Relaxed structures: Hf2NbC3

One point defect at a time was put into Hf2NbC3: Hf vacancy; Nb-on-Hf antisite. The perfect cell has 30 atoms. Its lattice was held, and the atoms relaxed.

Hf2NbC3 (I4/mmm), relaxed in PBEsol (VASP):
{"group": "I4/mmm", "cell": {"a": 3.22, "c": 13.622}, "sites": [["C", "2a", 0, 0, 0], ["C", "4e", 0, 0, 0.336], ["Hf", "4e", 0, 0, 0.166], ["Nb", "2b", 0, 0, 0.5]]}

A neutral Hf vacancy in Hf2NbC3 (I4/mmm), 30-atom cell, relaxed in r2SCAN (VASP):
{"group": "I4", "cell": {"a": 7.247, "c": 13.707}, "sites": [["C", "2a", 0, 0, 0.1459], ["C", "2a", 0, 0, 0.4634], ["C", "2a", 0, 0, 0.7963], ["C", "8c", 0.1021, 0.6995, 0.6333], ["C", "8c", 0.1029, 0.6899, 0.9603], ["C", "8c", 0.1037, 0.6987, 0.3005], ["Hf", "2a", 0, 0, 0.6316], ["Hf", "8c", 0.0985, 0.7023, 0.1334], ["Hf", "8c", 0.1092, 0.6982, 0.4658], ["Nb", "2a", 0, 0, 0.3013], ["Nb", "8c", 0.0974, 0.7042, 0.8057]]}

A neutral Hf vacancy in Hf2NbC3 (I4/mmm), 30-atom cell, relaxed in PBEsol (VASP):
{"group": "I4", "cell": {"a": 7.199, "c": 13.622}, "sites": [["C", "2a", 0, 0, 0.1975], ["C", "2a", 0, 0, 0.5446], ["C", "2a", 0, 0, 0.8635], ["C", "8c", 0.1016, 0.6998, 0.0342], ["C", "8c", 0.1024, 0.6915, 0.361], ["C", "8c", 0.1027, 0.699, 0.7004], ["Hf", "2a", 0, 0, 0.0319], ["Hf", "8c", 0.0987, 0.7022, 0.5333], ["Hf", "8c", 0.1087, 0.6981, 0.8658], ["Nb", "2a", 0, 0, 0.7014], ["Nb", "8c", 0.0979, 0.7032, 0.2041]]}

A neutral Nb-on-Hf antisite in Hf2NbC3 (I4/mmm), 30-atom cell, relaxed in r2SCAN (VASP):
{"group": "I4", "cell": {"a": 7.247, "c": 13.707}, "sites": [["C", "2a", 0, 0, 0.1345], ["C", "2a", 0, 0, 0.464], ["C", "2a", 0, 0, 0.8014], ["C", "8c", 0.0995, 0.703, 0.9643], ["C", "8c", 0.1002, 0.6994, 0.6357], ["C", "8c", 0.1004, 0.6994, 0.3002], ["Hf", "2a", 0, 0, 0.6347], ["Hf", "8c", 0.0989, 0.6998, 0.4661], ["Hf", "8c", 0.0998, 0.7007, 0.1337], ["Nb", "2a", 0, 0, 0.2987], ["Nb", "2a", 0, 0, 0.9655], ["Nb", "8c", 0.0985, 0.7015, 0.8004]]}

A neutral Nb-on-Hf antisite in Hf2NbC3 (I4/mmm), 30-atom cell, relaxed in PBEsol (VASP):
{"group": "I4", "cell": {"a": 7.199, "c": 13.622}, "sites": [["C", "2a", 0, 0, 0.2016], ["C", "2a", 0, 0, 0.5341], ["C", "2a", 0, 0, 0.8639], ["C", "8c", 0.0994, 0.7035, 0.3642], ["C", "8c", 0.1002, 0.6994, 0.0358], ["C", "8c", 0.1003, 0.6995, 0.7001], ["Hf", "2a", 0, 0, 0.0348], ["Hf", "8c", 0.0989, 0.6996, 0.8661], ["Hf", "8c", 0.0999, 0.7007, 0.5337], ["Nb", "2a", 0, 0, 0.3656], ["Nb", "2a", 0, 0, 0.6989], ["Nb", "8c", 0.0992, 0.7011, 0.2003]]}
